Relaxed structures: Sb2S3

The amount of I in a sheet of strained Sb2S3 was varied, by putting it in place of one S atom (6-fold site) in cells of 45, 20 and 10 atoms. In each cell the atoms relaxed at a fixed lattice.

A sheet of Sb2S3, under -0.5% of biaxial strain in its plane, relaxed in PBEsol (VASP):
5
Lattice="3.8438 0 0 -1.9219 3.3289 0 0 0 19.4701" pbc="T T F"
S 1.922 1.11 6.485
Sb 0 2.219 7.932
S 0 0 9.735
Sb 1.922 1.11 11.538
S 0 2.219 12.985

I substituting for S (6-fold site) in a sheet of Sb2S3, under -0.5% of biaxial strain in its plane, 3.7% I, spin-polarized, relaxed in PBEsol (VASP):
45
Lattice="11.5315 0 0 -5.7658 9.9866 0 0 0 19.4701" pbc="T T F"
S 1.952 1.127 6.375
S 9.579 1.127 6.375
S 0 4.524 6.4
S -1.848 7.725 6.4
S 1.848 7.725 6.4
S 5.766 7.732 6.375
S 5.766 1.105 6.522
S 3.84 4.441 6.522
S 7.692 4.441 6.522
Sb 0 2.334 7.664
Sb -3.744 8.819 7.664
Sb 3.744 8.819 7.664
Sb 3.839 2.216 7.963
Sb 7.692 2.216 7.963
Sb -1.951 5.532 7.976
Sb 1.951 5.532 7.976
Sb 5.766 5.554 7.963
Sb 0 8.91 7.976
I 0 0 9.735
S 3.838 0 9.735
S 7.694 0 9.735
S -1.919 3.323 9.735
S 1.919 3.323 9.735
S 5.766 3.329 9.681
S -3.847 6.663 9.735
S 3.847 6.663 9.735
S 0 6.658 9.789
Sb 5.766 1.076 11.494
Sb 0 4.433 11.507
Sb 3.815 4.455 11.494
Sb 7.716 4.455 11.494
Sb -1.927 7.77 11.507
Sb 1.927 7.77 11.507
Sb 2.022 1.167 11.806
Sb 9.51 1.167 11.806
Sb 5.766 7.652 11.806
S -1.926 5.546 12.948
S 1.926 5.546 12.948
S 0 8.881 12.948
S 0 2.254 13.095
S 3.918 2.262 13.07
S 7.613 2.262 13.07
S 5.766 5.462 13.07
S -3.813 8.859 13.095
S 3.813 8.859 13.095

I substituting for S (6-fold site) in a sheet of Sb2S3, under -0.5% of biaxial strain in its plane, 8.33% I, spin-polarized, relaxed in PBEsol (VASP):
20
Lattice="7.6877 0 0 -3.8438 6.6577 0 0 0 19.4701" pbc="T T F"
S -0.015 4.436 5.938
S 1.929 1.118 6.434
S 5.734 1.131 6.436
S 3.822 4.433 6.465
Sb -0.009 2.345 7.542
Sb -1.798 5.476 7.546
Sb 1.765 5.486 7.547
Sb 3.827 2.227 8.329
I 7.674 0.002 9.647
S 3.827 0.075 9.894
S 1.953 3.307 9.864
S 5.704 3.305 9.864
Sb -0.016 4.45 11.679
Sb 2 1.177 11.757
Sb 5.655 1.177 11.754
Sb 3.828 4.344 11.757
S -0.016 2.288 13.113
S -1.895 5.527 13.113
S 1.866 5.523 13.111
S 3.828 2.229 13.272

I substituting for S (6-fold site) in a sheet of Sb2S3, under -0.5% of biaxial strain in its plane, 16.7% I, spin-polarized, relaxed in PBEsol (VASP):
10
Lattice="0 6.6577 0 -3.8438 0 0 0 0 19.4701" pbc="T T F"
S -3.827 5.701 5.021
S -1.905 1.71 6.63
Sb -1.905 5.772 6.613
Sb -3.827 2.52 8.239
I -3.827 6.215 9.418
S -1.905 2.94 10.344
Sb -1.905 0.859 11.709
Sb -3.827 4.172 12.32
S -3.827 1.773 13.233
S -1.905 4.855 13.83
